Relaxed structures: Ca2Al2O5

In Ca2Al2O5, one Al atom in 8 (4-fold site) was replaced by Ti, In or Hg. All runs used one cell of 36 atoms, in which the atoms and the lattice relaxed.

Ca2Al2O5 (Ima2), relaxed in r2SCAN+rVV10:
{"group": "Ima2", "cell": {"a": 14.35, "b": 5.389, "c": 5.213}, "sites": [["Al", "4a", 0, 0, 0.5096], ["Al", "4b", 0.25, 0.074, 0.4605], ["Ca", "8c", 0.1073, 0.5241, 0.5031], ["O", "4b", 0.25, 0.1358, 0.1233], ["O", "8c", 0.0105, 0.2476, 0.2585], ["O", "8c", 0.1411, 0.5564, 0.0245]]}

Ca2Al2O5 (Ima2), relaxed in HSEsol:
{"group": "Ima2", "cell": {"a": 14.256, "b": 5.368, "c": 5.189}, "sites": [["Al", "4a", 0, 0, 0.5098], ["Al", "4b", 0.25, 0.0744, 0.4603], ["Ca", "8c", 0.107, 0.5249, 0.5031], ["O", "4b", 0.25, 0.1353, 0.1227], ["O", "8c", 0.0105, 0.2476, 0.2586], ["O", "8c", 0.1409, 0.5567, 0.0246]]}

Ti substituting for Al (4-fold site) in Ca2Al2O5 (Ima2), 1 in 8, spin-polarized, relaxed in r2SCAN:
36
Lattice="0 5.3466 5.2227 0 -5.3702 5.2471 7.3373 -2.6851 2.6236" pbc="T T T"
O 3.669 -2.08 2.15
O 2.094 0.247 2.502
Al 3.669 -0.438 2.875
O 0.12 -1.338 3.882
O 7.218 -1.338 3.882
O 3.669 -0.697 4.653
O 2.078 -2.967 5.142
O 5.259 -2.967 5.142
Ca 1.587 -5.266 5.245
Ca 5.75 -5.266 5.245
Al 0.061 -2.697 5.186
Al 7.276 -2.697 5.186
Ca 1.549 0.119 5.189
Ca 5.789 0.119 5.189
O 1.904 2.45 5.164
Al 3.669 -2.289 5.462
O 0.155 -1.371 6.482
O 7.182 -1.371 6.482
O 0.071 4.006 6.491
O 3.669 -2.005 7.236
O 2.078 0.283 7.642
O 5.26 0.283 7.642
O 5.243 -5.124 7.75
Ca 1.566 -2.833 7.818
Ca 5.771 -2.833 7.818
Al 0.044 -0.011 7.789
Al 7.293 -0.011 7.789
Ca 1.532 2.555 7.813
Ca 5.805 2.555 7.813
Al 3.669 -0.385 7.988
O 0.172 -1.345 9.105
O 7.166 -1.345 9.105
O 3.669 -0.685 9.747
O 5.433 -2.92 10.411
Ti 3.669 -2.379 10.686
O 7.266 -1.364 11.738

Ti substituting for Al (4-fold site) in Ca2Al2O5 (Ima2), 1 in 8, spin-polarized, relaxed in PBEsol:
36
Lattice="0 5.3427 5.223 0 -5.3701 5.2512 7.3035 -2.685 2.6256" pbc="T T T"
O 3.652 -2.102 2.159
O 2.071 0.249 2.494
Al 3.652 -0.436 2.868
O 0.128 -1.336 3.888
O 7.175 -1.336 3.888
O 3.652 -0.697 4.652
O 2.061 -2.985 5.14
O 5.243 -2.985 5.14
Ca 1.578 -5.264 5.249
Ca 5.726 -5.264 5.249
Al 0.049 -2.697 5.191
Al 7.254 -2.697 5.191
Ca 1.546 0.13 5.195
Ca 5.757 0.13 5.195
O 1.904 2.451 5.184
Al 3.652 -2.299 5.454
O 0.153 -1.37 6.489
O 7.151 -1.37 6.489
O 0.075 4.001 6.493
O 3.652 -2.015 7.233
O 2.058 0.289 7.638
O 5.245 0.289 7.638
O 5.233 -5.121 7.745
Ca 1.559 -2.836 7.82
Ca 5.744 -2.836 7.82
Al 0.051 -0.012 7.794
Al 7.253 -0.012 7.794
Ca 1.519 2.549 7.819
Ca 5.785 2.549 7.819
Al 3.652 -0.387 7.977
O 0.183 -1.347 9.111
O 7.12 -1.347 9.111
O 3.652 -0.709 9.74
O 5.4 -2.919 10.435
Ti 3.652 -2.362 10.711
O 7.228 -1.369 11.744

Ti substituting for Al (4-fold site) in Ca2Al2O5 (Ima2), 1 in 8, spin-polarized, relaxed in r2SCAN+rVV10:
36
Lattice="0 5.3288 5.2063 0 -5.3518 5.2301 7.3318 -2.6759 2.615" pbc="T T T"
O 3.666 -2.081 2.146
O 2.09 0.242 2.493
Al 3.666 -0.435 2.865
O 0.119 -1.333 3.87
O 7.213 -1.333 3.87
O 3.666 -0.688 4.644
O 2.075 -2.956 5.123
O 5.257 -2.956 5.123
O 1.9 2.446 5.147
Ca 1.586 -5.253 5.228
Ca 5.746 -5.253 5.228
Al 0.063 -2.687 5.169
Al 7.269 -2.687 5.169
Ca 1.547 0.118 5.171
Ca 5.784 0.118 5.171
Al 3.666 -2.284 5.444
O 0.156 -1.365 6.461
O 7.175 -1.365 6.461
O 0.07 3.993 6.47
O 3.666 -2.004 7.218
O 2.075 0.283 7.616
O 5.257 0.283 7.616
O 5.242 -5.109 7.723
Ca 1.566 -2.82 7.795
Ca 5.766 -2.82 7.795
Al 0.047 -0.01 7.764
Al 7.285 -0.01 7.764
Ca 1.53 2.552 7.787
Ca 5.802 2.552 7.787
Al 3.666 -0.38 7.962
O 0.172 -1.339 9.075
O 7.16 -1.339 9.075
O 3.666 -0.68 9.721
O 5.432 -2.906 10.377
Ti 3.666 -2.377 10.65
O 7.261 -1.359 11.7

Ti substituting for Al (4-fold site) in Ca2Al2O5 (Ima2), 1 in 8, spin-polarized, relaxed in HSEsol:
36
Lattice="0 5.3217 5.188 0 -5.3383 5.2053 7.2693 -2.6692 2.6026" pbc="T T T"
O 3.635 -2.056 2.137
O 2.065 0.254 2.485
Al 3.635 -0.428 2.855
O 0.118 -1.329 3.851
O 7.151 -1.329 3.851
O 3.635 -0.668 4.63
O 2.055 -2.943 5.093
O 5.214 -2.943 5.093
Al 0.038 -2.678 5.145
Al 7.231 -2.678 5.145
O 1.897 2.411 5.11
Ca 1.568 -5.221 5.195
Ca 5.701 -5.221 5.195
Ca 1.524 0.112 5.159
Ca 5.745 0.112 5.159
Al 3.635 -2.266 5.419
O 0.155 -1.362 6.434
O 7.114 -1.362 6.434
O 0.088 3.985 6.444
O 3.635 -1.99 7.189
O 2.053 0.289 7.59
O 5.216 0.289 7.59
O 5.204 -5.085 7.691
Al 0.035 -0.01 7.732
Al 7.235 -0.01 7.732
Ca 1.547 -2.812 7.756
Ca 5.722 -2.812 7.756
Ca 1.518 2.539 7.766
Ca 5.752 2.539 7.766
Al 3.635 -0.376 7.941
O 0.175 -1.334 9.038
O 7.095 -1.334 9.038
O 3.635 -0.658 9.695
O 5.373 -2.927 10.315
Ti 3.635 -2.365 10.604
O 7.181 -1.353 11.649

In substituting for Al (4-fold site) in Ca2Al2O5 (Ima2), 1 in 8, relaxed in r2SCAN:
36
Lattice="0 5.3831 5.2338 0 -5.3908 5.2418 7.3676 -2.6954 2.6209" pbc="T T T"
O 3.684 -2.062 2.261
O 2.099 0.256 2.517
Al 3.684 -0.409 2.916
O 0.103 -1.348 3.873
O 7.265 -1.348 3.873
O 3.684 -0.641 4.7
O 2.093 -2.947 5.119
O 5.275 -2.947 5.119
O 1.87 2.333 5.054
Ca 1.579 -5.234 5.209
Ca 5.789 -5.234 5.209
Al 0.012 -2.701 5.184
Al 7.356 -2.701 5.184
Ca 1.533 0.076 5.205
Ca 5.835 0.076 5.205
Al 3.684 -2.269 5.464
O 0.181 -1.386 6.478
O 7.187 -1.386 6.478
O 0.115 4.031 6.495
O 3.684 -1.981 7.255
O 2.082 0.305 7.655
O 5.286 0.305 7.655
O 5.269 -5.135 7.759
Ca 1.574 -2.834 7.817
Ca 5.794 -2.834 7.817
Al 0.024 -0.016 7.784
Al 7.344 -0.016 7.784
Ca 1.536 2.563 7.853
Ca 5.832 2.563 7.853
Al 3.684 -0.348 8.007
O 0.181 -1.339 9.11
O 7.186 -1.339 9.11
O 3.684 -0.521 9.789
O 5.498 -3.057 10.296
In 3.684 -2.383 10.684
O 7.253 -1.36 11.737

In substituting for Al (4-fold site) in Ca2Al2O5 (Ima2), 1 in 8, relaxed in PBEsol:
36
Lattice="0 5.389 5.2333 0 -5.3961 5.2407 7.3266 -2.6981 2.6203" pbc="T T T"
O 3.663 -2.07 2.27
O 2.077 0.267 2.508
Al 3.663 -0.404 2.913
O 0.111 -1.348 3.875
O 7.216 -1.348 3.875
O 3.663 -0.637 4.704
O 1.865 2.316 5.03
O 2.073 -2.965 5.108
O 5.254 -2.965 5.108
Ca 1.565 -5.233 5.211
Ca 5.761 -5.233 5.211
Al 0.005 -2.703 5.185
Al 7.322 -2.703 5.185
Ca 1.524 0.08 5.209
Ca 5.803 0.08 5.209
Al 3.663 -2.277 5.458
O 0.19 -1.388 6.481
O 7.136 -1.388 6.481
O 0.128 4.032 6.495
O 3.663 -1.988 7.257
O 2.061 0.317 7.65
O 5.265 0.317 7.65
O 5.25 -5.129 7.749
Ca 1.564 -2.841 7.821
Ca 5.763 -2.841 7.821
Al 0.029 -0.015 7.784
Al 7.297 -0.015 7.784
Ca 1.525 2.561 7.86
Ca 5.801 2.561 7.86
Al 3.663 -0.346 8.005
O 0.187 -1.337 9.111
O 7.14 -1.337 9.111
O 3.663 -0.505 9.797
O 5.461 -3.08 10.27
In 3.663 -2.373 10.686
O 7.198 -1.365 11.736

In substituting for Al (4-fold site) in Ca2Al2O5 (Ima2), 1 in 8, relaxed in r2SCAN+rVV10:
36
Lattice="0 5.3641 5.2158 0 -5.3711 5.223 7.3607 -2.6855 2.6115" pbc="T T T"
O 3.68 -2.062 2.26
O 2.095 0.253 2.505
Al 3.68 -0.405 2.905
O 0.103 -1.343 3.859
O 7.258 -1.343 3.859
O 3.68 -0.63 4.69
O 1.865 2.327 5.037
O 2.088 -2.934 5.099
O 5.273 -2.934 5.099
Ca 1.578 -5.22 5.193
Ca 5.783 -5.22 5.193
Al 0.016 -2.691 5.164
Al 7.345 -2.691 5.164
Ca 1.531 0.074 5.184
Ca 5.83 0.074 5.184
Al 3.68 -2.262 5.445
O 0.181 -1.38 6.455
O 7.18 -1.38 6.455
O 0.113 4.016 6.471
O 3.68 -1.98 7.236
O 2.078 0.304 7.626
O 5.283 0.304 7.626
O 5.266 -5.118 7.728
Ca 1.573 -2.821 7.79
Ca 5.788 -2.821 7.79
Al 0.028 -0.014 7.756
Al 7.333 -0.014 7.756
Ca 1.533 2.559 7.821
Ca 5.827 2.559 7.821
Al 3.68 -0.343 7.98
O 0.182 -1.334 9.077
O 7.179 -1.334 9.077
O 3.68 -0.514 9.761
O 5.495 -3.044 10.26
In 3.68 -2.381 10.646
O 7.247 -1.355 11.694

In substituting for Al (4-fold site) in Ca2Al2O5 (Ima2), 1 in 8, relaxed in HSEsol:
36
Lattice="0 5.3523 5.1971 0 -5.3588 5.2039 7.2942 -2.6794 2.6019" pbc="T T T"
O 3.647 -2.048 2.242
O 2.071 0.258 2.496
Al 3.647 -0.404 2.895
O 0.105 -1.34 3.845
O 7.189 -1.34 3.845
O 3.647 -0.634 4.67
O 1.858 2.313 5.01
O 2.067 -2.934 5.078
O 5.228 -2.934 5.078
Al 0.007 -2.685 5.147
Al 7.287 -2.685 5.147
Ca 1.558 -5.198 5.171
Ca 5.737 -5.198 5.171
Ca 1.514 0.08 5.17
Ca 5.78 0.08 5.17
Al 3.647 -2.256 5.423
O 0.182 -1.378 6.432
O 7.112 -1.378 6.432
O 0.122 4.006 6.449
O 3.647 -1.971 7.206
O 2.056 0.307 7.602
O 5.239 0.307 7.602
O 5.223 -5.101 7.7
Al 0.025 -0.016 7.728
Al 7.27 -0.016 7.728
Ca 1.554 -2.82 7.764
Ca 5.74 -2.82 7.764
Ca 1.517 2.545 7.802
Ca 5.777 2.545 7.802
Al 3.647 -0.345 7.951
O 0.182 -1.33 9.045
O 7.113 -1.33 9.045
O 3.647 -0.516 9.725
O 5.437 -3.046 10.214
In 3.647 -2.359 10.61
O 7.173 -1.353 11.652

Hg substituting for Al (4-fold site) in Ca2Al2O5 (Ima2), 1 in 8, spin-polarized, relaxed in r2SCAN:
36
Lattice="0 5.3345 5.2037 0 -5.3396 5.2089 7.4918 -2.6698 2.6045" pbc="T T T"
O 3.746 -2.119 2.379
O 2.183 0.253 2.512
Al 3.746 -0.449 2.908
O 0.101 -1.332 3.846
O 7.391 -1.332 3.846
O 3.746 -0.601 4.717
Al 0.209 -2.685 5.144
Al 7.283 -2.685 5.144
Ca 1.565 0.113 5.104
Ca 5.927 0.113 5.104
O 2.128 -2.902 5.164
O 5.364 -2.902 5.164
O 1.776 2.424 5.153
Hg 3.746 2.655 5.2
Ca 1.677 -5.286 5.285
Ca 5.815 -5.286 5.285
Al 3.746 -2.235 5.451
O 0.192 -1.36 6.427
O 7.3 -1.36 6.427
O 3.746 -1.967 7.236
O 2.11 0.293 7.526
O 5.382 0.293 7.526
O 5.309 -5.087 7.721
Al 0.148 0.014 7.732
Al 7.344 0.014 7.732
Ca 1.598 2.6 7.681
Ca 5.894 2.6 7.681
Ca 1.633 -2.827 7.794
Ca 5.859 -2.827 7.794
Al 3.746 -0.307 7.926
O 0.202 -1.321 9.038
O 7.29 -1.321 9.038
O 0.01 1.344 9.059
O 7.482 1.344 9.059
O 3.746 -0.428 9.693
O 5.716 -2.915 10.362

Hg substituting for Al (4-fold site) in Ca2Al2O5 (Ima2), 1 in 8, spin-polarized, relaxed in PBEsol:
36
Lattice="0 5.3544 5.2042 0 -5.3508 5.2005 7.4357 -2.6754 2.6002" pbc="T T T"
O 3.718 -2.122 2.388
O 2.139 0.26 2.506
Al 3.718 -0.441 2.902
O 0.111 -1.332 3.843
O 7.325 -1.332 3.843
O 3.718 -0.59 4.717
Al 0.166 -2.687 5.138
Al 7.27 -2.687 5.138
Ca 1.554 0.115 5.111
Ca 5.882 0.115 5.111
O 1.76 2.402 5.15
O 2.103 -2.921 5.155
O 5.333 -2.921 5.155
Ca 1.664 -5.273 5.267
Ca 5.772 -5.273 5.267
Al 3.718 -2.241 5.434
O 0.193 -1.358 6.425
O 7.242 -1.358 6.425
O 0.011 4.028 6.451
O 3.718 -1.97 7.231
O 2.087 0.316 7.511
O 5.349 0.316 7.511
O 5.297 -5.09 7.706
Al 0.143 0.021 7.727
Al 7.292 0.021 7.727
Ca 1.586 2.603 7.685
Ca 5.85 2.603 7.685
Ca 1.619 -2.83 7.778
Ca 5.817 -2.83 7.778
Al 3.718 -0.3 7.92
O 0.224 -1.318 9.033
O 7.211 -1.318 9.033
O 3.718 -0.412 9.693
O 5.675 -2.948 10.35
Hg 3.718 -2.661 10.409
O 7.424 -1.322 11.652

Hg substituting for Al (4-fold site) in Ca2Al2O5 (Ima2), 1 in 8, spin-polarized, relaxed in r2SCAN+rVV10:
36
Lattice="0 5.3102 5.1824 0 -5.3158 5.1883 7.4882 -2.6579 2.5941" pbc="T T T"
O 3.744 -2.119 2.377
O 2.175 0.246 2.5
Al 3.744 -0.445 2.894
O 0.098 -1.325 3.83
O 7.39 -1.325 3.83
O 3.744 -0.588 4.703
O 2.124 -2.887 5.135
O 5.364 -2.887 5.135
Al 0.203 -2.672 5.123
Al 7.285 -2.672 5.123
Ca 1.565 0.111 5.085
Ca 5.923 0.111 5.085
O 1.777 2.419 5.129
Hg 3.744 2.629 5.181
Ca 1.675 -5.267 5.258
Ca 5.813 -5.267 5.258
Al 3.744 -2.229 5.424
O 0.19 -1.352 6.403
O 7.298 -1.352 6.403
O 3.744 -1.967 7.209
O 2.107 0.29 7.499
O 5.381 0.29 7.499
O 5.313 -5.07 7.689
Al 0.146 0.015 7.701
Al 7.342 0.015 7.701
Ca 1.596 2.592 7.653
Ca 5.892 2.592 7.653
Ca 1.633 -2.809 7.764
Ca 5.855 -2.809 7.764
Al 3.744 -0.304 7.895
O 0.199 -1.315 9.002
O 7.289 -1.315 9.002
O 0.007 1.337 9.021
O 7.481 1.337 9.021
O 3.744 -0.427 9.662
O 5.711 -2.897 10.317
